Relaxed structures from a DFT study of Rh on Ga's site in Ga2O3 (C2/m)

They can include metastable forms and reference structures, such as a clean host or a free molecule. Learned potentials proposed many of the starting structures, and made any amorphous part.

A periodic cell (Ga31O48Rh), relaxed in r2SCAN:
80
Lattice="7.5168 1.5199 -5.6385 -6.1282 7.5993 -0.0024 4.7396 7.5993 5.6432" pbc="T T T"
O 3.429 6.032 -5.318
Ga 5.431 3.004 -4.587
Ga 5.288 6.045 -4.642
O 7.378 2.93 -4.188
O 1.264 7.739 -4.206
Ga 8.229 4.531 -3.951
Ga 2.125 6.145 -3.96
Rh 2.713 9.135 -3.815
O 4.992 4.543 -3.455
O 4.652 7.714 -3.479
O 4.998 1.534 -3.424
O 2.58 3.052 -2.241
O 2.556 6.092 -2.167
O 8.707 7.622 -2.2
O 2.551 12.205 -2.164
O 2.325 9.145 -1.925
Ga 5.388 4.619 -1.665
Ga -0.676 6.066 -1.685
Ga 5.319 7.64 -1.706
Ga -0.597 9.16 -1.678
Ga 5.324 10.612 -1.707
O 0.303 4.549 -1.369
O 6.377 6.158 -1.438
O 6.376 9.124 -1.439
O 6.385 12.093 -1.44
O 0.242 7.583 -1.257
O 0.25 10.733 -1.273
Ga 2.238 1.495 -1.178
Ga 2.194 4.552 -1.054
Ga 8.317 6.127 -1.031
Ga 8.32 9.118 -1.02
Ga 2.146 7.577 -0.936
Ga 2.149 10.715 -0.945
O 4.061 4.586 -0.354
O -2.006 6.002 -0.377
O -1.993 9.16 -0.387
O 4.06 7.613 -0.325
O 10.262 9.116 -0.336
O 4.065 10.669 -0.331
O 4.12 13.709 -0.338
O -3.999 7.584 0.026
O 2.012 3.053 0.324
O 8.188 7.617 0.322
O 2.005 6.08 0.394
O 8.188 10.618 0.356
O 2.018 12.207 0.394
O 2.006 9.136 0.501
Ga -2.174 7.588 0.851
Ga -2.273 10.636 0.99
Ga 3.96 12.191 1.046
Ga 3.9 6.08 1.07
Ga 3.9 9.132 1.086
Ga 4.055 15.255 1.051
O 5.813 6.051 1.335
O 5.827 9.136 1.333
O -0.336 4.547 1.408
O -0.37 7.574 1.445
O -0.392 10.591 1.439
O 5.876 12.206 1.357
Ga 6.808 7.591 1.565
Ga 6.832 10.658 1.629
Ga 0.671 6.059 1.689
Ga 0.647 9.094 1.73
Ga 0.642 12.116 1.659
O 3.524 4.528 2.194
O 3.595 7.591 2.236
O -2.876 8.982 2.163
O 3.599 10.684 2.212
O 3.671 13.731 2.18
O 1.245 15.163 3.288
O 1.181 12.098 3.416
O 1.182 9.1 3.471
Ga 4.09 7.575 4.011
Ga 4.055 10.626 3.981
Ga -2.105 12.12 3.961
O 5.063 9.115 4.22
O -1.081 13.622 4.214
Ga 0.826 13.656 4.485
Ga 0.793 10.598 4.62
O 2.741 10.59 5.301

A periodic cell (Ga31O48Rh, atomic moments summing to 1.9 μB), relaxed in r2SCAN:
80
Lattice="7.5168 1.5199 -5.6385 -6.1282 7.5993 -0.0024 4.7396 7.5993 5.6432" pbc="T T T"
O 3.417 6.069 -5.312
Ga 5.353 3.024 -4.596
Ga 5.29 6.064 -4.616
O 7.237 3.026 -4.245
O 1.135 7.651 -4.245
Ga 8.2 4.54 -3.969
Ga 2.098 6.13 -3.97
Rh 2.552 9.138 -3.839
O 4.836 7.646 -3.474
O 4.932 1.531 -3.431
O 4.942 4.56 -3.445
O 2.581 3.06 -2.229
O 2.551 6.096 -2.179
O 8.707 7.607 -2.198
O 2.553 12.173 -2.185
O 2.417 9.134 -1.972
Ga 5.396 4.586 -1.669
Ga -0.682 6.072 -1.683
Ga 5.38 7.612 -1.688
Ga -0.653 9.139 -1.69
Ga 5.377 10.62 -1.688
O 0.302 4.555 -1.369
O 6.403 6.11 -1.405
O 6.406 9.117 -1.411
O 6.404 12.121 -1.417
O 0.27 7.594 -1.31
O 0.269 10.685 -1.325
Ga 2.23 1.526 -1.138
Ga 2.201 4.556 -1.05
Ga 8.329 6.102 -1.04
Ga 8.332 9.119 -1.032
Ga 2.164 7.559 -0.943
Ga 2.161 10.709 -0.948
O 4.075 4.572 -0.35
O -2.015 6.046 -0.376
O -2.009 9.135 -0.376
O 10.229 9.117 -0.355
O 4.08 7.607 -0.34
O 4.08 10.654 -0.341
O 4.101 13.685 -0.349
O -4.03 7.59 0.102
O 2.019 3.037 0.337
O 8.176 7.604 0.331
O 8.171 10.635 0.349
O 2.024 6.068 0.385
O 2.027 9.13 0.444
O 2.023 12.189 0.383
Ga -2.142 7.587 0.928
Ga -2.251 10.627 1.023
Ga 3.975 15.236 1.048
Ga 3.918 6.076 1.068
Ga 3.922 9.127 1.076
Ga 3.946 12.183 1.053
O 5.838 9.134 1.35
O -0.326 4.56 1.394
O 5.825 6.07 1.35
O -0.306 7.586 1.413
O -0.351 10.61 1.406
O 5.853 12.188 1.364
Ga 6.828 7.601 1.607
Ga 6.833 10.66 1.643
Ga 0.69 6.057 1.686
Ga 0.682 9.112 1.706
Ga 0.658 12.137 1.656
O 3.546 4.537 2.201
O 3.59 7.594 2.224
O -2.72 9.033 2.17
O 3.59 10.666 2.209
O 3.602 13.707 2.194
O 1.182 12.116 3.413
O 1.215 15.181 3.352
O 1.184 9.111 3.456
Ga 4.067 7.589 4.006
Ga 4.043 10.635 3.985
Ga -2.101 12.136 3.971
O 5.055 9.123 4.235
O -1.083 13.645 4.228
Ga 0.83 13.649 4.512
Ga 0.803 10.618 4.608
O 2.71 10.629 5.286

A periodic cell (Ga31O48Rh, charge +2), relaxed in r2SCAN:
80
Lattice="7.5168 1.5199 -5.6385 -6.1282 7.5993 -0.0024 4.7396 7.5993 5.6432" pbc="T T T"
O 3.427 6.057 -5.319
Ga 5.291 3.008 -4.623
Ga 5.296 6.049 -4.638
O 7.374 2.901 -4.199
O 1.246 7.772 -4.209
Ga 8.242 4.576 -3.951
Ga 2.133 6.11 -3.966
Rh 2.541 9.142 -3.848
O 5.017 4.53 -3.461
O 4.698 7.689 -3.485
O 4.964 1.537 -3.432
O 2.585 3.066 -2.244
O 2.566 6.107 -2.184
O 8.711 7.607 -2.184
O 2.554 12.183 -2.171
O 2.559 9.139 -2.021
Ga 5.415 4.577 -1.665
Ga -0.658 6.085 -1.667
Ga 5.344 7.615 -1.698
Ga -0.667 9.146 -1.673
Ga 5.345 10.618 -1.703
O 6.379 9.118 -1.46
O 6.391 12.11 -1.459
O 0.304 4.556 -1.371
O 6.383 6.124 -1.422
O 0.316 10.669 -1.373
O 0.312 7.622 -1.348
Ga 2.222 1.553 -1.148
Ga 2.204 4.558 -1.062
Ga 8.305 6.12 -1.024
Ga 8.297 9.117 -1.047
Ga 2.178 7.542 -0.919
Ga 2.18 10.738 -0.916
O 4.081 4.557 -0.36
O -2.015 6.062 -0.367
O -2.024 9.118 -0.366
O 4.071 7.606 -0.332
O 10.232 9.119 -0.334
O 4.076 10.667 -0.335
O 4.103 13.718 -0.327
O -4.052 7.584 0.164
O 2.012 3.031 0.327
O 8.139 7.618 0.345
O 8.143 10.63 0.331
O 2.025 6.053 0.381
O 2.022 9.138 0.39
O 2.016 12.213 0.396
Ga -2.102 7.587 0.935
Ga -2.262 10.637 1.013
Ga 3.906 15.252 1.026
Ga 3.916 6.068 1.07
Ga 3.925 9.13 1.074
Ga 3.943 12.198 1.062
O 5.856 12.215 1.346
O -0.327 4.557 1.401
O 5.81 6.06 1.384
O -0.29 7.577 1.401
O 5.828 9.133 1.365
O -0.362 10.588 1.379
Ga 6.798 7.595 1.632
Ga 6.81 10.665 1.632
Ga 0.712 6.051 1.701
Ga 0.696 9.109 1.698
Ga 0.639 12.121 1.663
O 3.531 4.529 2.202
O 3.573 7.596 2.219
O -2.854 8.987 2.158
O 3.589 10.67 2.204
O 3.669 13.75 2.197
O 1.196 9.1 3.446
O 1.193 12.098 3.413
O 1.189 15.179 3.4
Ga 4.051 7.582 3.992
Ga 4.045 10.633 3.977
Ga -2.114 12.134 3.974
O 5.044 9.112 4.288
O -1.093 13.643 4.286
Ga 0.829 13.615 4.501
Ga 0.791 10.599 4.591
O 2.73 10.596 5.302

A periodic cell (Ga31O48Rh, charge +2, atomic moments summing to 1.9 μB), relaxed in r2SCAN:
80
Lattice="7.5168 1.5199 -5.6385 -6.1282 7.5993 -0.0024 4.7396 7.5993 5.6432" pbc="T T T"
O 3.436 6.047 -5.326
Ga 5.297 6.036 -4.653
Ga 5.319 3.001 -4.62
O 7.453 2.884 -4.187
O 1.331 7.784 -4.195
Ga 2.155 6.101 -3.961
Ga 8.259 4.576 -3.944
Rh 2.665 9.134 -3.812
O 5.021 4.529 -3.464
O 4.642 7.719 -3.481
O 4.999 1.537 -3.433
O 2.585 3.067 -2.251
O 2.561 6.108 -2.173
O 8.712 7.61 -2.185
O 2.549 12.189 -2.159
O 2.466 9.143 -1.992
Ga 5.406 4.595 -1.666
Ga -0.66 6.081 -1.668
Ga 5.327 7.628 -1.697
Ga -0.656 9.153 -1.672
Ga 5.329 10.615 -1.704
O 6.373 9.121 -1.462
O 6.384 12.099 -1.463
O 0.301 4.555 -1.365
O 6.375 6.142 -1.432
O 0.296 10.689 -1.353
O 0.292 7.617 -1.323
Ga 2.222 1.542 -1.176
Ga 2.199 4.557 -1.062
Ga 8.304 6.126 -1.022
Ga 8.299 9.115 -1.04
Ga 2.158 7.548 -0.902
Ga 2.159 10.737 -0.901
O 4.074 4.569 -0.361
O -2.021 6.048 -0.37
O -2.03 9.123 -0.373
O 4.054 7.616 -0.333
O 10.248 9.115 -0.329
O 4.061 10.665 -0.338
O 4.109 13.72 -0.325
O -4.054 7.584 0.121
O 2.015 3.038 0.32
O 8.154 7.621 0.342
O 8.156 10.624 0.336
O 2.015 6.057 0.389
O 2.011 9.139 0.423
O 2.013 12.219 0.403
Ga -2.117 7.585 0.903
Ga -2.265 10.647 0.993
Ga 3.939 15.255 1.028
Ga 3.906 6.071 1.072
Ga 3.914 9.131 1.081
Ga 3.947 12.202 1.06
O 5.864 12.216 1.341
O -0.333 4.552 1.406
O 5.804 6.059 1.371
O -0.316 7.573 1.412
O 5.823 9.134 1.353
O -0.377 10.582 1.389
Ga 6.796 7.595 1.609
Ga 6.812 10.663 1.624
Ga 0.699 6.052 1.705
Ga 0.681 9.102 1.711
Ga 0.629 12.119 1.66
O 3.522 4.523 2.201
O 3.577 7.594 2.223
O -2.897 8.966 2.158
O 3.596 10.678 2.205
O 3.693 13.756 2.194
O 1.19 12.09 3.407
O 1.201 15.176 3.364
O 1.194 9.095 3.454
Ga 4.058 7.577 3.994
Ga 4.05 10.63 3.975
Ga -2.115 12.127 3.97
O 5.047 9.11 4.28
O -1.091 13.635 4.281
Ga 0.828 13.621 4.473
Ga 0.789 10.593 4.594
O 2.739 10.584 5.303

A periodic cell (Ga31O48Rh, charge +4), relaxed in r2SCAN:
80
Lattice="7.5168 1.5199 -5.6385 -6.1282 7.5993 -0.0024 4.7396 7.5993 5.6432" pbc="T T T"
O 3.441 6.067 -5.329
Ga 5.256 3.013 -4.627
Ga 5.303 6.049 -4.646
O 7.45 2.875 -4.195
O 1.324 7.802 -4.203
Ga 8.269 4.601 -3.95
Ga 2.173 6.094 -3.961
Rh 2.608 9.137 -3.828
O 5.019 4.536 -3.459
O 4.664 7.721 -3.486
O 4.983 1.544 -3.434
O 2.587 3.093 -2.26
O 2.576 6.122 -2.175
O 8.724 7.611 -2.177
O 2.564 12.19 -2.167
O 2.569 9.147 -2.041
Ga 5.419 4.587 -1.663
Ga -0.65 6.098 -1.662
Ga 5.337 7.625 -1.698
Ga -0.667 9.153 -1.671
Ga 5.34 10.626 -1.706
Ga 5.401 13.659 -1.648
O 6.38 9.125 -1.477
O 6.394 12.114 -1.46
O 0.31 4.568 -1.365
O 6.382 6.136 -1.406
O 0.336 7.637 -1.366
O 0.332 10.672 -1.392
Ga 2.241 1.586 -1.174
Ga 2.212 4.57 -1.056
Ga 8.305 6.128 -1.017
Ga 8.293 9.123 -1.047
Ga 2.18 7.535 -0.882
Ga 2.177 10.763 -0.893
O 4.089 4.562 -0.355
O -2.019 6.082 -0.363
O -2.031 9.113 -0.367
O 4.068 7.617 -0.328
O 10.234 9.124 -0.322
O 4.071 10.672 -0.337
O 4.102 13.73 -0.315
O -4.08 7.601 0.18
O 2.023 3.04 0.319
O 8.129 7.627 0.346
O 8.135 10.636 0.322
O 2.033 6.052 0.395
O 2.027 9.149 0.378
O 2.019 12.225 0.404
Ga -2.068 7.595 0.942
Ga -2.255 10.648 1.004
Ga 3.877 15.259 1.022
Ga 3.913 6.07 1.075
Ga 3.929 9.137 1.069
Ga 3.94 12.216 1.067
O 5.857 12.231 1.33
O -0.327 4.561 1.405
O 5.802 6.066 1.41
O -0.266 7.583 1.388
O 5.824 9.14 1.365
O -0.36 10.586 1.361
Ga 6.794 7.603 1.634
Ga 6.803 10.675 1.618
Ga 0.715 6.053 1.71
Ga 0.708 9.117 1.7
Ga 0.635 12.121 1.659
O 3.536 4.531 2.214
O 3.58 7.605 2.228
O -2.878 8.976 2.151
O 3.602 10.675 2.212
O 3.674 13.767 2.203
O 1.214 9.104 3.445
O 1.212 12.088 3.4
O 1.176 15.191 3.412
Ga 4.048 7.59 4.005
Ga 4.047 10.647 3.992
O 5.052 9.119 4.335
O -1.082 13.653 4.327
Ga 0.853 13.6 4.472
Ga 0.797 10.601 4.589
O 2.734 10.594 5.312

A periodic cell (Ga31O48Rh, charge +4, atomic moments summing to 1.9 μB), relaxed in r2SCAN:
80
Lattice="7.5168 1.5199 -5.6385 -6.1282 7.5993 -0.0024 4.7396 7.5993 5.6432" pbc="T T T"
O 3.49 6.094 -5.359
Ga 5.448 6.023 -4.717
Ga 5.08 3.045 -4.644
O 1.307 8.417 -4.179
O 1.332 9.808 -4.203
Ga 2.515 5.774 -3.881
Rh 3.096 9.109 -3.703
O 4.911 1.568 -3.465
O 4.835 4.618 -3.474
O 4.739 7.762 -3.462
O 2.555 3.028 -2.26
O 8.695 7.598 -2.165
O 2.56 6.118 -2.149
O 2.565 12.162 -2.09
O 2.641 9.149 -1.929
Ga 5.402 4.588 -1.696
Ga -0.591 6.077 -1.705
Ga 5.342 7.624 -1.651
Ga -0.636 9.155 -1.732
Ga 5.345 10.633 -1.666
Ga 5.32 13.661 -1.677
O 0.322 10.689 -1.454
O 6.358 12.15 -1.508
O 0.314 4.53 -1.358
O 6.36 6.12 -1.421
O 0.339 7.639 -1.393
O 6.366 9.128 -1.439
Ga 2.204 1.483 -1.183
Ga 2.19 4.519 -1.064
Ga 8.253 9.122 -1.069
Ga 8.251 6.114 -0.985
Ga 2.166 7.569 -0.877
Ga 2.159 10.725 -0.865
O 4.068 4.548 -0.371
O -1.916 6.01 -0.372
O -1.978 9.125 -0.42
O 4.051 7.593 -0.304
O 10.152 9.12 -0.31
O 4.082 10.686 -0.3
O 4.057 13.743 -0.309
O -3.934 7.553 0.109
O 2.05 2.96 0.285
O 8.037 7.608 0.339
O 8.036 10.654 0.312
O 1.996 6.05 0.377
O 2.005 9.161 0.428
O 2.003 12.215 0.415
Ga -1.999 7.574 0.789
Ga -2.181 10.611 0.892
Ga 3.72 15.247 1.005
Ga 3.855 6.062 1.061
Ga 3.868 9.123 1.115
Ga 3.965 12.214 1.066
O 5.719 6.002 1.422
O -0.265 7.641 1.395
O 5.748 9.074 1.375
O -0.364 10.616 1.38
O 5.905 12.217 1.358
O -0.213 4.552 1.463
Ga 6.7 7.542 1.631
Ga 6.706 10.582 1.637
Ga 0.702 6.145 1.722
Ga 0.707 9.161 1.73
Ga 0.649 12.134 1.68
Ga 1.273 3.471 1.84
O 3.263 4.41 2.182
O 3.496 7.564 2.243
O -2.803 8.923 2.162
O 3.606 10.689 2.227
O 3.689 13.774 2.181
O 1.199 15.146 3.343
O 1.207 12.115 3.422
O 1.195 9.122 3.47
Ga 3.994 7.563 4.018
Ga 4.06 10.602 3.998
O 5.023 9.066 4.32
O -1.143 13.622 4.287
Ga 0.802 13.639 4.48
Ga 0.743 10.626 4.553
O 2.741 10.556 5.338

A periodic cell (Ga31O48Rh, charge -2), relaxed in r2SCAN:
80
Lattice="7.5168 1.5199 -5.6385 -6.1282 7.5993 -0.0024 4.7396 7.5993 5.6432" pbc="T T T"
O 3.407 6.093 -5.341
Ga 5.113 3.043 -4.565
Ga 5.314 6.047 -4.608
O 0.989 7.578 -4.293
Rh 1.981 9.709 -4.299
Ga 8.312 4.397 -3.956
Ga 2.068 6.184 -4.025
O 6.646 3.304 -3.617
O 5.018 7.572 -3.455
O 4.732 1.452 -3.432
O 4.6 4.669 -3.433
O 2.512 9.217 -2.297
O 2.489 3.008 -2.223
O 2.531 6.115 -2.232
O 8.701 7.588 -2.249
O 2.652 12.192 -2.161
Ga 5.491 4.49 -1.824
Ga -0.626 9.146 -1.765
Ga -0.664 6.061 -1.694
Ga 5.443 7.545 -1.682
Ga 5.415 10.611 -1.687
O 0.332 4.543 -1.377
O 6.455 6.028 -1.44
O 0.301 7.602 -1.398
O 6.416 9.086 -1.386
O 6.397 12.139 -1.369
Ga 2.22 7.676 -1.182
Ga 2.272 4.582 -1.073
Ga 8.35 6.077 -1.057
Ga 8.323 9.1 -1.099
O 0.275 10.632 -1.132
Ga 2.219 10.643 -1.091
Ga 2.303 1.504 -1.015
O 4.17 4.595 -0.422
O -1.969 6.006 -0.382
O 4.1 7.609 -0.387
O -1.952 9.137 -0.403
O 10.162 9.134 -0.365
O 4.082 13.664 -0.366
O 4.118 10.618 -0.332
O 2.144 3.127 0.291
O 2.067 6.092 0.339
O -3.927 7.53 0.262
O 8.154 7.572 0.303
O 8.079 10.633 0.303
O 2.067 9.099 0.355
O 2.068 12.127 0.378
Ga 3.938 6.08 1.01
Ga -2.178 7.574 1.022
Ga 3.931 9.107 1.041
Ga -2.147 10.653 0.977
Ga 3.932 12.147 1.07
Ga 3.925 15.18 1.052
O 5.855 6.088 1.319
O -0.268 7.549 1.346
O -0.259 4.445 1.365
O 5.834 9.112 1.375
O 5.826 12.196 1.381
O -0.284 10.634 1.463
Ga 0.703 5.993 1.607
Ga 6.857 7.607 1.639
Ga 0.698 9.087 1.617
Ga 0.707 12.164 1.638
Ga 6.782 10.668 1.652
O 3.609 4.565 2.177
O 3.638 7.606 2.235
O -2.462 9.117 2.164
O 3.488 13.64 2.213
O 3.653 10.59 2.274
O 1.153 9.112 3.405
O 1.17 12.164 3.414
O 1.122 15.194 3.406
Ga 4.043 7.564 4.038
Ga -2.109 12.14 3.964
Ga 4.085 10.605 4.07
O -1.089 13.646 4.235
Ga 0.79 10.651 4.552
Ga 0.836 13.678 4.603
O 5.013 9.051 4.655
O 2.666 10.617 5.284

A periodic cell (Ga31O48Rh, charge -1, atomic moments summing to 1 μB), relaxed in r2SCAN:
80
Lattice="7.5168 1.5199 -5.6385 -6.1282 7.5993 -0.0024 4.7396 7.5993 5.6432" pbc="T T T"
O 3.419 6.063 -5.313
Ga 5.378 3.025 -4.582
Ga 5.294 6.063 -4.62
O 7.218 3.017 -4.248
O 1.125 7.662 -4.246
Ga 8.197 4.492 -3.974
Ga 2.096 6.172 -3.971
Rh 2.694 9.135 -3.806
O 4.842 7.647 -3.474
O 4.929 1.53 -3.427
O 4.913 4.572 -3.446
O 2.577 3.051 -2.226
O 2.551 6.091 -2.174
O 8.7 7.613 -2.209
O 2.558 12.179 -2.188
O 2.3 9.137 -1.916
Ga 5.381 4.605 -1.677
Ga -0.69 6.059 -1.702
Ga 5.371 7.617 -1.69
Ga -0.593 9.147 -1.704
Ga 5.369 10.62 -1.688
O 0.305 4.55 -1.373
O 6.402 6.119 -1.41
O 6.399 9.119 -1.403
O 6.399 12.118 -1.408
O 0.242 7.568 -1.28
O 0.245 10.724 -1.288
Ga 2.253 1.496 -1.148
Ga 8.334 6.103 -1.053
Ga 2.198 4.553 -1.048
Ga 8.332 9.117 -1.027
Ga 2.151 10.705 -0.96
Ga 2.152 7.57 -0.949
O -2.001 6.01 -0.385
O 10.225 9.115 -0.358
O -1.974 9.162 -0.39
O 4.096 13.678 -0.358
O 4.067 4.587 -0.35
O 4.08 7.608 -0.333
O 4.08 10.658 -0.336
O -3.978 7.59 0.043
O 2.026 3.046 0.336
O 8.182 7.603 0.315
O 2.017 6.081 0.391
O 8.176 10.631 0.358
O 2.023 12.184 0.378
O 2.023 9.128 0.509
Ga -2.168 7.588 0.886
Ga -2.252 10.626 1.008
Ga 3.958 12.179 1.046
Ga 3.911 6.081 1.07
Ga 3.908 9.127 1.085
Ga 4.009 15.237 1.057
O 5.823 6.065 1.335
O 5.832 9.141 1.343
O -0.32 4.541 1.396
O -0.335 7.583 1.424
O -0.361 10.614 1.43
O 5.865 12.199 1.373
Ga 6.819 7.603 1.577
Ga 6.833 10.666 1.646
Ga 0.669 6.052 1.677
Ga 0.656 9.105 1.724
Ga 0.661 12.136 1.653
O 3.546 4.537 2.199
O 3.607 7.591 2.241
O -2.717 9.031 2.172
O 3.598 10.672 2.218
O 3.583 13.692 2.181
O 1.24 15.174 3.297
O 1.172 12.12 3.414
O 1.167 9.113 3.472
Ga 4.084 7.586 4.03
Ga 4.049 10.627 3.994
Ga -2.101 12.134 3.97
O 5.068 9.12 4.22
O -1.078 13.637 4.213
Ga 0.834 13.67 4.507
Ga 0.798 10.624 4.621
O 2.706 10.629 5.28

A periodic cell (Ga31O48Rh, charge +1, atomic moments summing to 1 μB), relaxed in r2SCAN:
80
Lattice="7.5168 1.5199 -5.6385 -6.1282 7.5993 -0.0024 4.7396 7.5993 5.6432" pbc="T T T"
O 3.429 6.045 -5.32
Ga 5.367 3 -4.609
Ga 5.291 6.043 -4.645
O 7.386 2.914 -4.193
O 1.266 7.756 -4.208
Ga 2.131 6.127 -3.964
Ga 8.235 4.552 -3.946
Rh 2.633 9.136 -3.815
O 5.012 4.534 -3.46
O 4.658 7.705 -3.483
O 4.985 1.535 -3.43
O 2.582 3.06 -2.242
O 2.557 6.101 -2.174
O 8.709 7.612 -2.192
O 2.549 12.193 -2.161
O 2.438 9.144 -1.961
Ga 5.404 4.598 -1.665
Ga -0.664 6.08 -1.672
Ga 5.328 7.631 -1.703
Ga -0.645 9.155 -1.675
Ga 5.332 10.611 -1.706
O 6.378 9.12 -1.451
O 6.387 12.097 -1.451
O 0.302 4.554 -1.367
O 6.379 6.144 -1.434
O 0.275 7.609 -1.296
O 0.28 10.698 -1.319
Ga 2.223 1.527 -1.16
Ga 2.198 4.555 -1.059
Ga 8.312 6.125 -1.025
Ga 8.312 9.114 -1.032
Ga 2.159 7.559 -0.922
Ga 2.16 10.726 -0.921
O 4.071 4.573 -0.359
O -2.012 6.036 -0.369
O -2.016 9.137 -0.373
O 4.062 7.611 -0.331
O 10.252 9.116 -0.34
O 4.069 10.667 -0.333
O 4.116 13.713 -0.334
O -4.032 7.585 0.088
O 2.01 3.042 0.327
O 8.17 7.618 0.337
O 8.171 10.624 0.343
O 2.013 6.063 0.388
O 2.013 9.137 0.447
O 2.016 12.214 0.398
Ga -2.141 7.588 0.896
Ga -2.268 10.64 0.998
Ga 3.986 15.255 1.035
Ga 3.908 6.074 1.068
Ga 3.914 9.131 1.081
Ga 3.95 12.197 1.055
O 5.83 9.136 1.344
O 5.866 12.211 1.349
O -0.335 4.549 1.405
O 5.813 6.06 1.353
O -0.333 7.573 1.428
O -0.379 10.587 1.411
Ga 6.808 7.597 1.6
Ga 6.825 10.663 1.629
Ga 0.689 6.051 1.696
Ga 0.672 9.099 1.712
Ga 0.637 12.12 1.662
O 3.527 4.527 2.197
O 3.584 7.593 2.223
O -2.881 8.981 2.16
O 3.596 10.679 2.206
O 3.684 13.745 2.19
O 1.22 15.174 3.346
O 1.188 12.097 3.414
O 1.189 9.097 3.458
Ga 4.07 7.577 3.995
Ga 4.052 10.63 3.976
Ga -2.105 12.125 3.965
O 5.052 9.112 4.246
O -1.084 13.632 4.242
Ga 0.829 13.637 4.49
Ga 0.794 10.597 4.603
O 2.739 10.59 5.3

A periodic cell (Ga31O48Rh, charge +3, atomic moments summing to 0.9 μB), relaxed in r2SCAN:
80
Lattice="7.5168 1.5199 -5.6385 -6.1282 7.5993 -0.0024 4.7396 7.5993 5.6432" pbc="T T T"
O 3.433 6.06 -5.326
Ga 5.257 3.004 -4.631
Ga 5.3 6.041 -4.646
O 7.432 2.875 -4.199
O 1.306 7.795 -4.205
Ga 2.157 6.089 -3.962
Ga 8.261 4.595 -3.949
Rh 2.593 9.139 -3.836
O 5.02 4.526 -3.467
O 4.67 7.71 -3.487
O 4.98 1.534 -3.435
O 2.59 3.078 -2.256
O 2.568 6.115 -2.179
O 8.716 7.606 -2.177
O 2.552 12.182 -2.169
O 2.554 9.137 -2.041
Ga 5.413 4.579 -1.669
Ga -0.655 6.085 -1.666
Ga 5.336 7.618 -1.696
Ga -0.671 9.144 -1.671
Ga 5.338 10.619 -1.703
Ga 5.395 13.651 -1.658
O 6.373 9.119 -1.47
O 6.387 12.108 -1.469
O 0.303 4.556 -1.367
O 6.376 6.128 -1.423
O 0.324 7.625 -1.361
O 0.324 10.665 -1.394
Ga 2.228 1.575 -1.172
Ga 2.205 4.56 -1.064
Ga 8.287 9.118 -1.051
Ga 8.297 6.123 -1.023
Ga 2.174 7.528 -0.891
Ga 2.173 10.754 -0.897
O 4.083 4.556 -0.361
O -2.023 6.071 -0.366
O -2.035 9.107 -0.367
O 4.062 7.613 -0.332
O 10.232 9.118 -0.327
O 4.066 10.663 -0.34
O 4.098 13.721 -0.32
O -4.077 7.585 0.176
O 2.016 3.029 0.32
O 8.127 7.622 0.347
O 8.131 10.628 0.325
O 2.027 6.045 0.388
O 2.019 9.14 0.376
O 2.013 12.22 0.4
Ga -2.077 7.586 0.94
Ga -2.259 10.644 1.006
Ga 3.877 15.251 1.017
Ga 3.915 6.065 1.076
Ga 3.925 9.131 1.075
Ga 3.941 12.203 1.068
O 5.854 12.221 1.34
O -0.329 4.559 1.403
O 5.803 6.06 1.401
O -0.274 7.577 1.393
O 5.822 9.132 1.376
O -0.362 10.581 1.363
Ga 6.789 7.594 1.634
Ga 6.799 10.667 1.624
Ga 0.717 6.05 1.711
Ga 0.704 9.112 1.701
Ga 0.631 12.119 1.659
O 3.528 4.525 2.207
O 3.572 7.597 2.222
O -2.876 8.971 2.153
O 3.591 10.669 2.205
O 3.673 13.76 2.199
O 1.203 9.096 3.446
O 1.199 12.084 3.403
O 1.175 15.181 3.412
Ga 4.042 7.582 3.993
Ga 4.041 10.635 3.978
O 5.044 9.11 4.318
O -1.094 13.644 4.32
Ga 0.838 13.594 4.475
Ga 0.785 10.591 4.583
O 2.728 10.59 5.305

A periodic cell (Ga31O48Rh), relaxed in r2SCAN:
80
Lattice="7.5168 1.5199 -5.6385 -6.1282 7.5993 -0.0024 4.7396 7.5993 5.6432" pbc="T T T"
O 3.413 6.066 -5.295
Ga 5.313 3.034 -4.595
Ga 5.312 6.054 -4.595
O 7.22 3.04 -4.258
O 1.088 7.599 -4.259
Ga 8.226 4.557 -3.973
Ga 2.091 6.081 -3.978
Ga 2.085 9.118 -3.963
O 4.951 1.515 -3.437
O 4.945 4.547 -3.432
O 4.924 7.552 -3.432
O 2.565 3.047 -2.211
O 2.557 6.081 -2.202
O 8.716 7.591 -2.188
O 2.566 9.114 -2.196
O 2.569 12.157 -2.201
Ga 5.43 4.557 -1.662
Ga -0.693 6.073 -1.671
Ga 5.43 7.599 -1.669
Ga -0.693 9.118 -1.672
Ga 5.427 10.627 -1.672
O 0.297 4.554 -1.376
O 6.427 6.077 -1.373
O 0.288 7.596 -1.355
O 6.427 9.114 -1.371
O 0.301 10.638 -1.378
O 6.422 12.151 -1.381
Ga 2.193 1.532 -1.063
Ga 2.206 4.563 -1.044
Ga 8.336 6.077 -1.038
Ga 2.204 7.596 -1.035
Ga 8.337 9.118 -1.045
Ga 2.209 10.637 -1.043
O 4.096 4.567 -0.354
O -2.045 6.023 -0.374
O 4.097 7.6 -0.354
O -2.044 9.17 -0.377
O 4.097 10.637 -0.354
O 10.223 9.116 -0.346
O 4.096 13.675 -0.348
O 2.028 3.047 0.345
O -4.142 7.597 0.324
O 2.041 6.078 0.354
O 8.164 7.597 0.357
O 2.041 9.123 0.355
O 8.163 10.633 0.356
O 2.038 12.157 0.352
Ga 3.93 6.087 1.044
Rh -2.208 7.599 0.95
Ga 3.93 9.123 1.044
Ga -2.204 10.658 1.037
Ga 3.926 12.157 1.043
Ga 3.922 15.195 1.043
O -0.294 4.554 1.381
O 5.837 6.083 1.381
O -0.238 7.598 1.443
O 5.835 9.12 1.382
O -0.293 10.644 1.372
O 5.83 12.162 1.377
Ga 0.719 6.062 1.678
Ga 6.835 7.603 1.667
Ga 0.716 9.135 1.674
Ga 6.828 10.644 1.66
Ga 0.706 12.161 1.66
O 3.562 4.567 2.202
O 3.566 7.603 2.201
O -2.594 9.162 2.204
O 3.566 10.641 2.203
O 3.561 13.677 2.204
O 1.196 9.123 3.447
O 1.177 12.149 3.433
O 1.181 15.196 3.439
Ga 4.031 7.595 3.976
Ga 4.034 10.637 3.978
Ga -2.096 12.149 3.974
O 5.029 9.116 4.264
O -1.102 13.672 4.26
Ga 0.811 10.632 4.6
Ga 0.802 13.664 4.581
O 2.705 10.632 5.291
